Relaxed structures: Mg2Zn6S7Se

In Mg2Zn6S7Se, one Zn atom in 18 (site 3 of 6) was replaced by B, In or Au. All runs used one cell of 48 atoms, in which the atoms and the lattice relaxed.

Mg2Zn6S7Se (P3m1), relaxed in r2SCAN:
{"group": "P3m1", "cell": {"a": 3.881, "c": 25.417}, "sites": [["Mg", "1a", 0, 0, 0.2483], ["Mg", "1a", 0, 0, 0.5007], ["S", "1a", 0, 0, 0.1517], ["S", "1a", 0, 0, 0.4041], ["S", "1a", 0, 0, 0.6561], ["S", "1a", 0, 0, 0.9087], ["S", "1b", "1/3", "2/3", 0.0298], ["S", "1b", "1/3", "2/3", 0.5348], ["S", "1c", "2/3", "1/3", 0.2823], ["Se", "1c", "2/3", "1/3", 0.783], ["Zn", "1a", 0, 0, 0.0007], ["Zn", "1a", 0, 0, 0.7476], ["Zn", "1b", "1/3", "2/3", 0.1218], ["Zn", "1b", "1/3", "2/3", 0.6267], ["Zn", "1c", "2/3", "1/3", 0.3741], ["Zn", "1c", "2/3", "1/3", 0.8796]]}

Mg2Zn6S7Se (P3m1), relaxed in PBEsol:
{"group": "P3m1", "cell": {"a": 3.859, "c": 25.313}, "sites": [["Mg", "1a", 0, 0, 0.2478], ["Mg", "1a", 0, 0, 0.5007], ["S", "1a", 0, 0, 0.1509], ["S", "1a", 0, 0, 0.4038], ["S", "1a", 0, 0, 0.6565], ["S", "1a", 0, 0, 0.9087], ["S", "1b", "1/3", "2/3", 0.0294], ["S", "1b", "1/3", "2/3", 0.5356], ["S", "1c", "2/3", "1/3", 0.2826], ["Se", "1c", "2/3", "1/3", 0.7833], ["Zn", "1a", 0, 0, 0.0005], ["Zn", "1a", 0, 0, 0.7478], ["Zn", "1b", "1/3", "2/3", 0.1212], ["Zn", "1b", "1/3", "2/3", 0.6273], ["Zn", "1c", "2/3", "1/3", 0.3741], ["Zn", "1c", "2/3", "1/3", 0.8798]]}

Mg2Zn6S7Se (P3m1), relaxed in r2SCAN+D3(BJ)-ATM:
{"group": "P3m1", "cell": {"a": 3.865, "c": 25.323}, "sites": [["Mg", "1a", 0, 0, 0.2483], ["Mg", "1a", 0, 0, 0.5006], ["S", "1a", 0, 0, 0.1517], ["S", "1a", 0, 0, 0.4041], ["S", "1a", 0, 0, 0.656], ["S", "1a", 0, 0, 0.9087], ["S", "1b", "1/3", "2/3", 0.0298], ["S", "1b", "1/3", "2/3", 0.5348], ["S", "1c", "2/3", "1/3", 0.2823], ["Se", "1c", "2/3", "1/3", 0.7831], ["Zn", "1a", 0, 0, 0.0007], ["Zn", "1a", 0, 0, 0.7476], ["Zn", "1b", "1/3", "2/3", 0.1218], ["Zn", "1b", "1/3", "2/3", 0.6267], ["Zn", "1c", "2/3", "1/3", 0.3741], ["Zn", "1c", "2/3", "1/3", 0.8797]]}

B substituting for Zn (site 3 of 6) in Mg2Zn6S7Se (P3m1), 1 in 18, relaxed in r2SCAN:
{"group": "P31m", "cell": {"a": 6.705, "c": 25.181}, "sites": [["B", "1a", 0, 0, 0.2529], ["Mg", "1a", 0, 0, 0.4991], ["Mg", "1a", 0, 0, 0.7518], ["Mg", "2b", "1/3", "2/3", 0.4958], ["Mg", "2b", "1/3", "2/3", 0.7518], ["S", "1a", 0, 0, 0.092], ["S", "1a", 0, 0, 0.3305], ["S", "1a", 0, 0, 0.5953], ["S", "1a", 0, 0, 0.8496], ["S", "2b", "1/3", "2/3", 0.097], ["S", "2b", "1/3", "2/3", 0.3429], ["S", "2b", "1/3", "2/3", 0.5932], ["S", "2b", "1/3", "2/3", 0.8493], ["S", "3c", 0, 0.3337, 0.7171], ["S", "3c", 0, 0.6646, 0.9728], ["S", "3c", 0, 0.6717, 0.4613], ["Se", "3c", 0, 0.2956, 0.2227], ["Zn", "1a", 0, 0, 0.9993], ["Zn", "2b", "1/3", "2/3", 0.003], ["Zn", "2b", "1/3", "2/3", 0.2513], ["Zn", "3c", 0, 0.3266, 0.1233], ["Zn", "3c", 0, 0.335, 0.6245], ["Zn", "3c", 0, 0.6658, 0.8795], ["Zn", "3c", 0, 0.6687, 0.369]]}

B substituting for Zn (site 3 of 6) in Mg2Zn6S7Se (P3m1), 1 in 18, relaxed in PBEsol:
{"group": "P31m", "cell": {"a": 6.668, "c": 25.076}, "sites": [["B", "1a", 0, 0, 0.7472], ["Mg", "1a", 0, 0, 0.2476], ["Mg", "1a", 0, 0, 0.5006], ["Mg", "2b", "1/3", "2/3", 0.2476], ["Mg", "2b", "1/3", "2/3", 0.5044], ["S", "1a", 0, 0, 0.1495], ["S", "1a", 0, 0, 0.4042], ["S", "1a", 0, 0, 0.6698], ["S", "1a", 0, 0, 0.9082], ["S", "2b", "1/3", "2/3", 0.1498], ["S", "2b", "1/3", "2/3", 0.4067], ["S", "2b", "1/3", "2/3", 0.6575], ["S", "2b", "1/3", "2/3", 0.9027], ["S", "3c", 0, 0.3278, 0.5396], ["S", "3c", 0, 0.3356, 0.0268], ["S", "3c", 0, 0.6663, 0.2832], ["Se", "3c", 0, 0.7059, 0.7775], ["Zn", "1a", 0, 0, 0.0009], ["Zn", "2b", "1/3", "2/3", 0.7488], ["Zn", "2b", "1/3", "2/3", 0.9967], ["Zn", "3c", 0, 0.331, 0.6316], ["Zn", "3c", 0, 0.3343, 0.1201], ["Zn", "3c", 0, 0.6648, 0.3756], ["Zn", "3c", 0, 0.6739, 0.8769]]}

B substituting for Zn (site 3 of 6) in Mg2Zn6S7Se (P3m1), 1 in 18, relaxed in r2SCAN+D3(BJ)-ATM:
{"group": "P31m", "cell": {"a": 6.677, "c": 25.078}, "sites": [["B", "1a", 0, 0, 0.2526], ["Mg", "1a", 0, 0, 0.4991], ["Mg", "1a", 0, 0, 0.7519], ["Mg", "2b", "1/3", "2/3", 0.4956], ["Mg", "2b", "1/3", "2/3", 0.7519], ["S", "1a", 0, 0, 0.0921], ["S", "1a", 0, 0, 0.3305], ["S", "1a", 0, 0, 0.5954], ["S", "1a", 0, 0, 0.8497], ["S", "2b", "1/3", "2/3", 0.0971], ["S", "2b", "1/3", "2/3", 0.3428], ["S", "2b", "1/3", "2/3", 0.5931], ["S", "2b", "1/3", "2/3", 0.8493], ["S", "3c", 0, 0.3337, 0.7171], ["S", "3c", 0, 0.6646, 0.9729], ["S", "3c", 0, 0.6718, 0.4612], ["Se", "3c", 0, 0.2965, 0.2227], ["Zn", "1a", 0, 0, 0.9995], ["Zn", "2b", "1/3", "2/3", 0.0032], ["Zn", "2b", "1/3", "2/3", 0.2511], ["Zn", "3c", 0, 0.3268, 0.1236], ["Zn", "3c", 0, 0.3351, 0.6244], ["Zn", "3c", 0, 0.6658, 0.8796], ["Zn", "3c", 0, 0.6692, 0.3688]]}

In substituting for Zn (site 3 of 6) in Mg2Zn6S7Se (P3m1), 1 in 18, spin-polarized, relaxed in r2SCAN:
{"group": "P31m", "cell": {"a": 6.745, "c": 25.675}, "sites": [["In", "1a", 0, 0, 0.744], ["Mg", "1a", 0, 0, 0.2482], ["Mg", "1a", 0, 0, 0.5015], ["Mg", "2b", "1/3", "2/3", 0.2487], ["Mg", "2b", "1/3", "2/3", 0.4959], ["S", "1a", 0, 0, 0.1527], ["S", "1a", 0, 0, 0.4042], ["S", "1a", 0, 0, 0.6401], ["S", "1a", 0, 0, 0.9108], ["S", "2b", "1/3", "2/3", 0.1528], ["S", "2b", "1/3", "2/3", 0.4009], ["S", "2b", "1/3", "2/3", 0.6555], ["S", "2b", "1/3", "2/3", 0.9136], ["S", "3c", 0, 0.3321, 0.0323], ["S", "3c", 0, 0.3408, 0.5309], ["S", "3c", 0, 0.6676, 0.2817], ["Se", "3c", 0, 0.6425, 0.7885], ["Zn", "1a", 0, 0, 0.0026], ["Zn", "2b", "1/3", "2/3", 0.0046], ["Zn", "2b", "1/3", "2/3", 0.747], ["Zn", "3c", 0, 0.333, 0.1235], ["Zn", "3c", 0, 0.3419, 0.6218], ["Zn", "3c", 0, 0.6624, 0.8847], ["Zn", "3c", 0, 0.6695, 0.3726]]}

In substituting for Zn (site 3 of 6) in Mg2Zn6S7Se (P3m1), 1 in 18, spin-polarized, relaxed in PBEsol:
{"group": "P31m", "cell": {"a": 6.708, "c": 25.557}, "sites": [["In", "1a", 0, 0, 0.7447], ["Mg", "1a", 0, 0, 0.2477], ["Mg", "1a", 0, 0, 0.5015], ["Mg", "2b", "1/3", "2/3", 0.2482], ["Mg", "2b", "1/3", "2/3", 0.496], ["S", "1a", 0, 0, 0.1518], ["S", "1a", 0, 0, 0.404], ["S", "1a", 0, 0, 0.6419], ["S", "1a", 0, 0, 0.9105], ["S", "2b", "1/3", "2/3", 0.152], ["S", "2b", "1/3", "2/3", 0.4007], ["S", "2b", "1/3", "2/3", 0.6557], ["S", "2b", "1/3", "2/3", 0.9133], ["S", "3c", 0, 0.3321, 0.0318], ["S", "3c", 0, 0.3403, 0.5319], ["S", "3c", 0, 0.6676, 0.282], ["Se", "3c", 0, 0.6417, 0.7886], ["Zn", "1a", 0, 0, 0.0023], ["Zn", "2b", "1/3", "2/3", 0.0044], ["Zn", "2b", "1/3", "2/3", 0.7467], ["Zn", "3c", 0, 0.333, 0.123], ["Zn", "3c", 0, 0.3417, 0.6226], ["Zn", "3c", 0, 0.6625, 0.8848], ["Zn", "3c", 0, 0.6695, 0.3727]]}

In substituting for Zn (site 3 of 6) in Mg2Zn6S7Se (P3m1), 1 in 18, spin-polarized, relaxed in r2SCAN+D3(BJ)-ATM:
{"group": "P31m", "cell": {"a": 6.718, "c": 25.578}, "sites": [["In", "1a", 0, 0, 0.7439], ["Mg", "1a", 0, 0, 0.2481], ["Mg", "1a", 0, 0, 0.5015], ["Mg", "2b", "1/3", "2/3", 0.2486], ["Mg", "2b", "1/3", "2/3", 0.4958], ["S", "1a", 0, 0, 0.1527], ["S", "1a", 0, 0, 0.4043], ["S", "1a", 0, 0, 0.6401], ["S", "1a", 0, 0, 0.9107], ["S", "2b", "1/3", "2/3", 0.1528], ["S", "2b", "1/3", "2/3", 0.4008], ["S", "2b", "1/3", "2/3", 0.6556], ["S", "2b", "1/3", "2/3", 0.9135], ["S", "3c", 0, 0.3321, 0.0323], ["S", "3c", 0, 0.3408, 0.5309], ["S", "3c", 0, 0.6676, 0.2817], ["Se", "3c", 0, 0.6426, 0.7886], ["Zn", "1a", 0, 0, 0.0026], ["Zn", "2b", "1/3", "2/3", 0.0047], ["Zn", "2b", "1/3", "2/3", 0.747], ["Zn", "3c", 0, 0.333, 0.1235], ["Zn", "3c", 0, 0.3421, 0.6219], ["Zn", "3c", 0, 0.6625, 0.8846], ["Zn", "3c", 0, 0.6696, 0.3727]]}

Au substituting for Zn (site 3 of 6) in Mg2Zn6S7Se (P3m1), 1 in 18, relaxed in r2SCAN:
{"group": "P31m", "cell": {"a": 6.713, "c": 25.591}, "sites": [["Au", "1a", 0, 0, 0.7424], ["Mg", "1a", 0, 0, 0.2483], ["Mg", "1a", 0, 0, 0.5009], ["Mg", "2b", "1/3", "2/3", 0.2485], ["Mg", "2b", "1/3", "2/3", 0.4984], ["S", "1a", 0, 0, 0.1523], ["S", "1a", 0, 0, 0.4042], ["S", "1a", 0, 0, 0.6484], ["S", "1a", 0, 0, 0.9098], ["S", "2b", "1/3", "2/3", 0.1523], ["S", "2b", "1/3", "2/3", 0.4027], ["S", "2b", "1/3", "2/3", 0.6561], ["S", "2b", "1/3", "2/3", 0.9113], ["S", "3c", 0, 0.3326, 0.0312], ["S", "3c", 0, 0.3368, 0.5331], ["S", "3c", 0, 0.6671, 0.2822], ["Se", "3c", 0, 0.6573, 0.7858], ["Zn", "1a", 0, 0, 0.0015], ["Zn", "2b", "1/3", "2/3", 0.0027], ["Zn", "2b", "1/3", "2/3", 0.7468], ["Zn", "3c", 0, 0.3331, 0.1226], ["Zn", "3c", 0, 0.336, 0.6246], ["Zn", "3c", 0, 0.6646, 0.8819], ["Zn", "3c", 0, 0.6679, 0.3734]]}

Au substituting for Zn (site 3 of 6) in Mg2Zn6S7Se (P3m1), 1 in 18, relaxed in PBEsol:
{"group": "P31m", "cell": {"a": 6.674, "c": 25.484}, "sites": [["Au", "1a", 0, 0, 0.2571], ["Mg", "1a", 0, 0, 0.4989], ["Mg", "1a", 0, 0, 0.7523], ["Mg", "2b", "1/3", "2/3", 0.5015], ["Mg", "2b", "1/3", "2/3", 0.752], ["S", "1a", 0, 0, 0.0904], ["S", "1a", 0, 0, 0.3507], ["S", "1a", 0, 0, 0.5959], ["S", "1a", 0, 0, 0.8485], ["S", "2b", "1/3", "2/3", 0.0888], ["S", "2b", "1/3", "2/3", 0.3436], ["S", "2b", "1/3", "2/3", 0.5976], ["S", "2b", "1/3", "2/3", 0.8485], ["S", "3c", 0, 0.3329, 0.7175], ["S", "3c", 0, 0.6631, 0.466], ["S", "3c", 0, 0.6674, 0.9693], ["Se", "3c", 0, 0.3419, 0.214], ["Zn", "1a", 0, 0, 0.9989], ["Zn", "2b", "1/3", "2/3", 0.2531], ["Zn", "2b", "1/3", "2/3", 0.9976], ["Zn", "3c", 0, 0.332, 0.6265], ["Zn", "3c", 0, 0.3355, 0.118], ["Zn", "3c", 0, 0.6641, 0.3748], ["Zn", "3c", 0, 0.6669, 0.878]]}

Au substituting for Zn (site 3 of 6) in Mg2Zn6S7Se (P3m1), 1 in 18, relaxed in r2SCAN+D3(BJ)-ATM:
{"group": "P31m", "cell": {"a": 6.686, "c": 25.5}, "sites": [["Au", "1a", 0, 0, 0.2578], ["Mg", "1a", 0, 0, 0.4991], ["Mg", "1a", 0, 0, 0.7518], ["Mg", "2b", "1/3", "2/3", 0.5017], ["Mg", "2b", "1/3", "2/3", 0.7516], ["S", "1a", 0, 0, 0.0902], ["S", "1a", 0, 0, 0.3518], ["S", "1a", 0, 0, 0.5958], ["S", "1a", 0, 0, 0.8477], ["S", "2b", "1/3", "2/3", 0.0886], ["S", "2b", "1/3", "2/3", 0.3439], ["S", "2b", "1/3", "2/3", 0.5974], ["S", "2b", "1/3", "2/3", 0.8476], ["S", "3c", 0, 0.3329, 0.7178], ["S", "3c", 0, 0.663, 0.4669], ["S", "3c", 0, 0.6674, 0.9688], ["Se", "3c", 0, 0.3427, 0.2141], ["Zn", "1a", 0, 0, 0.9985], ["Zn", "2b", "1/3", "2/3", 0.2532], ["Zn", "2b", "1/3", "2/3", 0.9973], ["Zn", "3c", 0, 0.332, 0.6266], ["Zn", "3c", 0, 0.3354, 0.118], ["Zn", "3c", 0, 0.6636, 0.3754], ["Zn", "3c", 0, 0.6669, 0.8774]]}
